Relaxed structures: Nb3In

In Nb3In, one In atom in 8 was replaced by V, Pd or W. All runs used one cell of 32 atoms, in which the atoms and the lattice relaxed.

V substituting for In in Nb3In (Pm-3n), 1 in 8, relaxed in r2SCAN:
{"group": "Im-3", "cell": {"a": 10.576}, "sites": [["In", "6b", 0, 0, 0.5], ["In", "8c", 0.25, 0.25, 0.25], ["Nb", "24g", 0, 0.1205, 0.2446], ["Nb", "24g", 0, 0.3749, 0.2499], ["V", "2a", 0, 0, 0]]}

V substituting for In in Nb3In (Pm-3n), 1 in 8, relaxed in PBEsol:
{"group": "Im-3", "cell": {"a": 10.486}, "sites": [["In", "6b", 0, 0, 0.5], ["In", "8c", 0.25, 0.25, 0.25], ["Nb", "24g", 0, 0.121, 0.2443], ["Nb", "24g", 0, 0.3755, 0.2498], ["V", "2a", 0, 0, 0]]}

V substituting for In in Nb3In (Pm-3n), 1 in 8, relaxed in r2SCAN+rVV10:
{"group": "Im-3", "cell": {"a": 10.544}, "sites": [["In", "6b", 0, 0, 0.5], ["In", "8c", 0.25, 0.25, 0.25], ["Nb", "24g", 0, 0.1205, 0.245], ["Nb", "24g", 0, 0.3749, 0.25], ["V", "2a", 0, 0, 0]]}

V substituting for In in Nb3In (Pm-3n), 1 in 8, relaxed in HSE06:
{"group": "Im-3", "cell": {"a": 10.533}, "sites": [["In", "6b", 0, 0, 0.5], ["In", "8c", 0.25, 0.25, 0.25], ["Nb", "24g", 0, 0.1186, 0.2452], ["Nb", "24g", 0, 0.3735, 0.251], ["V", "2a", 0, 0, 0]]}

V substituting for In in Nb3In (Pm-3n), 1 in 8, relaxed in HISS:
{"group": "Im-3", "cell": {"a": 10.519}, "sites": [["In", "6b", 0, 0, 0.5], ["In", "8c", 0.25, 0.25, 0.25], ["Nb", "24g", 0, 0.1181, 0.2455], ["Nb", "24g", 0, 0.3727, 0.2513], ["V", "2a", 0, 0, 0]]}

Pd substituting for In in Nb3In (Pm-3n), 1 in 8, relaxed in r2SCAN:
{"group": "Im-3", "cell": {"a": 10.58}, "sites": [["In", "6b", 0, 0, 0.5], ["In", "8c", 0.25, 0.25, 0.25], ["Nb", "24g", 0, 0.1212, 0.2482], ["Nb", "24g", 0, 0.3724, 0.2494], ["Pd", "2a", 0, 0, 0]]}

Pd substituting for In in Nb3In (Pm-3n), 1 in 8, relaxed in PBEsol:
{"group": "Im-3", "cell": {"a": 10.487}, "sites": [["In", "6b", 0, 0, 0.5], ["In", "8c", 0.25, 0.25, 0.25], ["Nb", "24g", 0, 0.1216, 0.2474], ["Nb", "24g", 0, 0.3732, 0.2495], ["Pd", "2a", 0, 0, 0]]}

Pd substituting for In in Nb3In (Pm-3n), 1 in 8, relaxed in r2SCAN+rVV10:
{"group": "Im-3", "cell": {"a": 10.546}, "sites": [["In", "6b", 0, 0, 0.5], ["In", "8c", 0.25, 0.25, 0.25], ["Nb", "24g", 0, 0.1211, 0.2484], ["Nb", "24g", 0, 0.3724, 0.2494], ["Pd", "2a", 0, 0, 0]]}

Pd substituting for In in Nb3In (Pm-3n), 1 in 8, relaxed in HSE06:
{"group": "Im-3", "cell": {"a": 10.544}, "sites": [["In", "6b", 0, 0, 0.5], ["In", "8c", 0.25, 0.25, 0.25], ["Nb", "24g", 0, 0.1197, 0.2501], ["Nb", "24g", 0, 0.3707, 0.2489], ["Pd", "2a", 0, 0, 0]]}

Pd substituting for In in Nb3In (Pm-3n), 1 in 8, relaxed in HISS:
{"group": "Im-3", "cell": {"a": 10.537}, "sites": [["In", "6b", 0, 0, 0.5], ["In", "8c", 0.25, 0.25, 0.25], ["Nb", "24g", 0, 0.1191, 0.2514], ["Nb", "24g", 0, 0.37, 0.2482], ["Pd", "2a", 0, 0, 0]]}

W substituting for In in Nb3In (Pm-3n), 1 in 8, relaxed in r2SCAN:
{"group": "Im-3", "cell": {"a": 10.588}, "sites": [["In", "6b", 0, 0, 0.5], ["In", "8c", 0.25, 0.25, 0.25], ["Nb", "24g", 0, 0.1212, 0.246], ["Nb", "24g", 0, 0.375, 0.2494], ["W", "2a", 0, 0, 0]]}

W substituting for In in Nb3In (Pm-3n), 1 in 8, relaxed in PBEsol:
{"group": "Im-3", "cell": {"a": 10.498}, "sites": [["In", "6b", 0, 0, 0.5], ["In", "8c", 0.25, 0.25, 0.25], ["Nb", "24g", 0, 0.1215, 0.2459], ["Nb", "24g", 0, 0.3755, 0.2493], ["W", "2a", 0, 0, 0]]}

W substituting for In in Nb3In (Pm-3n), 1 in 8, relaxed in r2SCAN+rVV10:
{"group": "Im-3", "cell": {"a": 10.556}, "sites": [["In", "6b", 0, 0, 0.5], ["In", "8c", 0.25, 0.25, 0.25], ["Nb", "24g", 0, 0.1213, 0.2463], ["Nb", "24g", 0, 0.375, 0.2494], ["W", "2a", 0, 0, 0]]}

W substituting for In in Nb3In (Pm-3n), 1 in 8, relaxed in HSE06:
{"group": "Im-3", "cell": {"a": 10.548}, "sites": [["In", "6b", 0, 0, 0.5], ["In", "8c", 0.25, 0.25, 0.25], ["Nb", "24g", 0, 0.1198, 0.2467], ["Nb", "24g", 0, 0.3737, 0.2501], ["W", "2a", 0, 0, 0]]}

W substituting for In in Nb3In (Pm-3n), 1 in 8, relaxed in HISS:
{"group": "Im-3", "cell": {"a": 10.535}, "sites": [["In", "6b", 0, 0, 0.5], ["In", "8c", 0.25, 0.25, 0.25], ["Nb", "24g", 0, 0.1193, 0.2469], ["Nb", "24g", 0, 0.373, 0.2503], ["W", "2a", 0, 0, 0]]}
